Relaxed structures: MgRuO4

Biaxial strain was applied to MgRuO4 in the (001) plane. Positive strain is tensile. Indices refer to the conventional cell of the ordered crystal (Pnc2). The atoms and the rest of the lattice relaxed, so that the only stress is the imposed one.

MgRuO4 (Pnc2), relaxed in LDA (VASP):
{"group": "Pnc2", "cell": {"a": 5.031, "b": 4.413, "c": 5.471}, "sites": [["Mg", "2a", 0, 0, 0.0033], ["O", "4c", 0.191, 0.2173, 0.2849], ["O", "4c", 0.3481, 0.7447, 0.543], ["Ru", "2b", 0.5, 0, 0.3028]]}

MgRuO4 (Pnc2), relaxed in r2SCAN-L (VASP):
{"group": "Pnc2", "cell": {"a": 5.065, "b": 4.488, "c": 5.563}, "sites": [["Mg", "2a", 0, 0, 0.0014], ["O", "4c", 0.1901, 0.2154, 0.2836], ["O", "4c", 0.3459, 0.744, 0.5431], ["Ru", "2b", 0.5, 0, 0.307]]}

MgRuO4 (Pnc2), relaxed in HSE06 (our DFT code) (doubtful: it relaxed to a cell whose proportions differ from the given one's by over 8%):
{"group": "Pnc2", "cell": {"a": 4.818, "b": 4.603, "c": 5.76}, "sites": [["Mg", "2a", 0, 0, 0.9807], ["O", "4c", 0.2051, 0.2025, 0.2683], ["O", "4c", 0.3364, 0.7481, 0.5508], ["Ru", "2b", 0.5, 0, 0.3429]]}

MgRuO4 (Pnc2), -0.8% biaxial strain in the (001) plane, relaxed in r2SCAN (our DFT code):
{"group": "Pnc2", "cell": {"a": 4.989, "b": 4.459, "c": 5.666}, "sites": [["Mg", "2a", 0, 0, 0.9937], ["O", "4c", 0.1953, 0.213, 0.2723], ["O", "4c", 0.3455, 0.7463, 0.5479], ["Ru", "2b", 0.5, 0, 0.3277]]}

MgRuO4 (Pnc2), -0.8% biaxial strain in the (001) plane, relaxed in PBEsol (our DFT code):
{"group": "Pnc2", "cell": {"a": 5.041, "b": 4.443, "c": 5.552}, "sites": [["Mg", "2a", 0, 0, 0.0014], ["O", "4c", 0.1909, 0.215, 0.2837], ["O", "4c", 0.3493, 0.7452, 0.5435], ["Ru", "2b", 0.5, 0, 0.306]]}

MgRuO4 (Pnc2), -0.8% biaxial strain in the (001) plane, relaxed in LDA (VASP):
{"group": "Pnc2", "cell": {"a": 4.991, "b": 4.378, "c": 5.509}, "sites": [["Mg", "2a", 0, 0, 0.0039], ["O", "4c", 0.1893, 0.2189, 0.2837], ["O", "4c", 0.3479, 0.7453, 0.5434], ["Ru", "2b", 0.5, 0, 0.3037]]}

MgRuO4 (Pnc2), -0.8% biaxial strain in the (001) plane, relaxed in r2SCAN-L (VASP):
{"group": "Pnc2", "cell": {"a": 5.023, "b": 4.454, "c": 5.606}, "sites": [["Mg", "2a", 0, 0, 0.0017], ["O", "4c", 0.1885, 0.2168, 0.282], ["O", "4c", 0.3459, 0.7446, 0.5436], ["Ru", "2b", 0.5, 0, 0.309]]}

MgRuO4 (Pnc2), -0.8% biaxial strain in the (001) plane, relaxed in HSE06 (our DFT code):
{"group": "Pnc2", "cell": {"a": 4.779, "b": 4.567, "c": 5.809}, "sites": [["Mg", "2a", 0, 0, 0.9815], ["O", "4c", 0.2035, 0.2041, 0.268], ["O", "4c", 0.3366, 0.7486, 0.5506], ["Ru", "2b", 0.5, 0, 0.343]]}

MgRuO4 (Pnc2), +0.8% biaxial strain in the (001) plane, relaxed in r2SCAN (our DFT code):
{"group": "Pnc2", "cell": {"a": 5.07, "b": 4.531, "c": 5.517}, "sites": [["Mg", "2a", 0, 0, 0.9977], ["O", "4c", 0.1933, 0.2112, 0.2831], ["O", "4c", 0.3483, 0.7442, 0.5436], ["Ru", "2b", 0.5, 0, 0.3105]]}

MgRuO4 (Pnc2), +0.8% biaxial strain in the (001) plane, relaxed in PBEsol (our DFT code):
{"group": "Pnc2", "cell": {"a": 5.122, "b": 4.514, "c": 5.475}, "sites": [["Mg", "2a", 0, 0, 0.0003], ["O", "4c", 0.194, 0.2118, 0.2862], ["O", "4c", 0.3499, 0.744, 0.5428], ["Ru", "2b", 0.5, 0, 0.3035]]}

MgRuO4 (Pnc2), +0.8% biaxial strain in the (001) plane, relaxed in LDA (VASP):
{"group": "Pnc2", "cell": {"a": 5.072, "b": 4.449, "c": 5.434}, "sites": [["Mg", "2a", 0, 0, 0.0026], ["O", "4c", 0.1927, 0.2157, 0.2859], ["O", "4c", 0.3483, 0.744, 0.5427], ["Ru", "2b", 0.5, 0, 0.302]]}

MgRuO4 (Pnc2), +0.8% biaxial strain in the (001) plane, relaxed in r2SCAN-L (VASP):
{"group": "Pnc2", "cell": {"a": 5.104, "b": 4.526, "c": 5.522}, "sites": [["Mg", "2a", 0, 0, 0.0007], ["O", "4c", 0.1915, 0.2138, 0.2849], ["O", "4c", 0.3461, 0.7432, 0.5428], ["Ru", "2b", 0.5, 0, 0.3056]]}

MgRuO4 (Pnc2), +0.8% biaxial strain in the (001) plane, relaxed in HSE06 (our DFT code) (doubtful: it relaxed to a cell whose proportions differ from the given one's by over 8%):
{"group": "Pnc2", "cell": {"a": 4.856, "b": 4.641, "c": 5.714}, "sites": [["Mg", "2a", 0, 0, 0.9798], ["O", "4c", 0.2067, 0.2008, 0.2687], ["O", "4c", 0.336, 0.748, 0.5509], ["Ru", "2b", 0.5, 0, 0.3429]]}

MgRuO4 (Pnc2), +1.6% biaxial strain in the (001) plane, relaxed in r2SCAN (our DFT code):
{"group": "Pnc2", "cell": {"a": 5.11, "b": 4.567, "c": 5.476}, "sites": [["Mg", "2a", 0, 0, 0.9976], ["O", "4c", 0.1946, 0.2097, 0.285], ["O", "4c", 0.3486, 0.7434, 0.5431], ["Ru", "2b", 0.5, 0, 0.308]]}

MgRuO4 (Pnc2), +1.6% biaxial strain in the (001) plane, relaxed in PBEsol (our DFT code):
{"group": "Pnc2", "cell": {"a": 5.163, "b": 4.55, "c": 5.44}, "sites": [["Mg", "2a", 0, 0, 0.9996], ["O", "4c", 0.1956, 0.2102, 0.2872], ["O", "4c", 0.3503, 0.7433, 0.5425], ["Ru", "2b", 0.5, 0, 0.3027]]}

MgRuO4 (Pnc2), +1.6% biaxial strain in the (001) plane, relaxed in LDA (VASP):
{"group": "Pnc2", "cell": {"a": 5.112, "b": 4.484, "c": 5.398}, "sites": [["Mg", "2a", 0, 0, 0.0018], ["O", "4c", 0.1943, 0.2141, 0.2869], ["O", "4c", 0.3487, 0.7433, 0.5423], ["Ru", "2b", 0.5, 0, 0.3015]]}

MgRuO4 (Pnc2), +1.6% biaxial strain in the (001) plane, relaxed in r2SCAN-L (VASP):
{"group": "Pnc2", "cell": {"a": 5.145, "b": 4.562, "c": 5.484}, "sites": [["Mg", "2a", 0, 0, 0.0009], ["O", "4c", 0.1931, 0.2125, 0.2862], ["O", "4c", 0.3463, 0.7425, 0.5422], ["Ru", "2b", 0.5, 0, 0.3041]]}

MgRuO4 (Pnc2), +1.6% biaxial strain in the (001) plane, relaxed in HSE06 (our DFT code) (doubtful: it relaxed to a cell whose proportions differ from the given one's by over 8%):
{"group": "Pnc2", "cell": {"a": 4.895, "b": 4.678, "c": 5.672}, "sites": [["Mg", "2a", 0, 0, 0.9793], ["O", "4c", 0.2082, 0.1992, 0.269], ["O", "4c", 0.336, 0.7478, 0.5508], ["Ru", "2b", 0.5, 0, 0.3428]]}

MgRuO4 (Pnc2), +1.6% biaxial strain in the (001) plane, other dimensions held, relaxed in r2SCAN (our DFT code):
{"group": "Pnc2", "cell": {"a": 5.11, "b": 4.567, "c": 5.568}, "sites": [["Mg", "2a", 0, 0, 0.9968], ["O", "4c", 0.1945, 0.208, 0.2827], ["O", "4c", 0.3503, 0.7438, 0.5431], ["Ru", "2b", 0.5, 0, 0.3134]]}

MgRuO4 (Pnc2), +1.6% biaxial strain in the (001) plane, other dimensions held, relaxed in PBEsol (our DFT code):
{"group": "Pnc2", "cell": {"a": 5.163, "b": 4.55, "c": 5.512}, "sites": [["Mg", "2a", 0, 0, 0.9996], ["O", "4c", 0.1948, 0.2088, 0.2867], ["O", "4c", 0.3521, 0.7433, 0.5423], ["Ru", "2b", 0.5, 0, 0.3041]]}

MgRuO4 (Pnc2), +1.6% biaxial strain in the (001) plane, other dimensions held, relaxed in LDA (VASP):
{"group": "Pnc2", "cell": {"a": 5.112, "b": 4.484, "c": 5.471}, "sites": [["Mg", "2a", 0, 0, 0.0017], ["O", "4c", 0.1933, 0.2125, 0.2866], ["O", "4c", 0.3507, 0.7431, 0.5422], ["Ru", "2b", 0.5, 0, 0.3025]]}

MgRuO4 (Pnc2), +1.6% biaxial strain in the (001) plane, other dimensions held, relaxed in r2SCAN-L (VASP):
{"group": "Pnc2", "cell": {"a": 5.145, "b": 4.562, "c": 5.562}, "sites": [["Mg", "2a", 0, 0, 0.0005], ["O", "4c", 0.1924, 0.211, 0.2855], ["O", "4c", 0.3481, 0.7425, 0.5421], ["Ru", "2b", 0.5, 0, 0.3062]]}

MgRuO4 (Pnc2), +1.6% biaxial strain in the (001) plane, other dimensions held, relaxed in HSE06 (our DFT code) (doubtful: it relaxed to a cell whose proportions differ from the given one's by over 8%):
{"group": "Pnc2", "cell": {"a": 4.895, "b": 4.678, "c": 5.76}, "sites": [["Mg", "2a", 0, 0, 0.9812], ["O", "4c", 0.2083, 0.1983, 0.2693], ["O", "4c", 0.3371, 0.7483, 0.5492], ["Ru", "2b", 0.5, 0, 0.3436]]}
